Relaxed structures: Ta3W2Ru5

Hydrostatic pressure was applied to Ta3W2Ru5. The atoms and the lattice relaxed at each pressure.

Ta3W2Ru5 (P2/m), at 4 GPa, relaxed in PBE (GPAW):
{"group": "P2/m", "cell": {"a": 6.93, "b": 2.984, "c": 7.511, "beta": 97.87}, "sites": [["Ru", "1d", 0.5, 0, 0], ["Ru", "2m", 0.1209, 0, 0.7853], ["Ru", "2m", 0.287, 0, 0.4168], ["Ta", "1f", 0, 0.5, 0.5], ["Ta", "2n", 0.4375, 0.5, 0.7114], ["W", "2n", 0.1728, 0.5, 0.096]]}

Ta3W2Ru5 (P2/m), at 8 GPa, relaxed in PBE (GPAW):
{"group": "P2/m", "cell": {"a": 6.899, "b": 2.97, "c": 7.479, "beta": 97.87}, "sites": [["Ru", "1d", 0.5, 0, 0], ["Ru", "2m", 0.121, 0, 0.7853], ["Ru", "2m", 0.287, 0, 0.4166], ["Ta", "1f", 0, 0.5, 0.5], ["Ta", "2n", 0.4374, 0.5, 0.7113], ["W", "2n", 0.1732, 0.5, 0.0962]]}

Ta3W2Ru5 (P2/m), at 12 GPa, relaxed in PBE (GPAW):
{"group": "P2/m", "cell": {"a": 6.87, "b": 2.956, "c": 7.448, "beta": 97.88}, "sites": [["Ru", "1d", 0.5, 0, 0], ["Ru", "2m", 0.1211, 0, 0.7854], ["Ru", "2m", 0.2871, 0, 0.4164], ["Ta", "1f", 0, 0.5, 0.5], ["Ta", "2n", 0.4373, 0.5, 0.7111], ["W", "2n", 0.1735, 0.5, 0.0964]]}

Ta3W2Ru5 (P2/m), at 16 GPa, relaxed in PBE (GPAW):
{"group": "P2/m", "cell": {"a": 6.842, "b": 2.943, "c": 7.42, "beta": 97.88}, "sites": [["Ru", "1d", 0.5, 0, 0], ["Ru", "2m", 0.1212, 0, 0.7855], ["Ru", "2m", 0.2871, 0, 0.4163], ["Ta", "1f", 0, 0.5, 0.5], ["Ta", "2n", 0.4372, 0.5, 0.711], ["W", "2n", 0.1738, 0.5, 0.0966]]}
